Computed properties of FeCoPt6 (P4mm)

This crystal was modelled from MnCoPt6 (P4/mmm; itself made from FePt3 by substitution) by replacing Mn by Fe.

How was it computed?
The geometry is from PBEsol (420 eV cutoff) under symmetry constraints. Values from the machine-learned potential SevenNet-l3i5 follow a separate relaxation.

Computing times, on virtual CPUs of a shared Intel Xeon (Granite Rapids) server
Method | k-points | One run
PBEsol | 8×8×2 | 1.8 min on 12 CPUs
SevenNet-l3i5 | n/a | 1.4 s on 1 CPU
One run is the wall time to compute the 16-atom cell from scratch, at fixed geometry with those k-points, plus any analysis of its bands, orbitals and charges, which differs between methods.

The relaxed crystal lies within 0.1 Å of the higher symmetry P4/mmm. In a test of crystals so near a higher symmetry, about one in twenty had stopped over 1 meV per atom short of its minimum. The density of states is a broadened average over interpolated bands, and can be 20% or more from the value at the Fermi level itself. Bulk FeCoPt6 was computed with one antiparallel order, which can lower its symmetry. At its relaxed geometry under PBEsol, the parallel order ends within 15 meV per magnetic atom, so the true order is left open.

Where are the atoms?
data_FeCoPt6
_symmetry_space_group_name_H-M 'P4mm'
_symmetry_Int_Tables_number 99
_cell_length_a 3.848
_cell_length_b 3.848
_cell_length_c 7.674
_cell_angle_alpha 90
_cell_angle_beta 90
_cell_angle_gamma 90
loop_
_atom_site_label
_atom_site_fract_x
_atom_site_fract_y
_atom_site_fract_z
Fe1 0 0 0.5033
Co1 0 0 0.9968
Pt1 0.5 0.5 0.0008
Pt2 0 0.5 0.2494
Pt3 0.5 0.5 0.499
Pt4 0 0.5 0.7507

What does the calculation predict?
Property | PBEsol | SevenNet-l3i5
Formation energy (eV/atom) | −0.110 | −0.080
Volume per atom (Å³) | 14.20 | 14.57
Bulk modulus (GPa) | n/a | 244
Density of states within 0.4 eV of E_F (states/eV per atom) | 1.21 | n/a

It has no band gap in PBEsol, and the states at the Fermi level are mainly Pt d and Co d.

What is known of its stability?
At 0 K, SevenNet-l3i5 finds no imaginary vibration in a supercell of 64 atoms.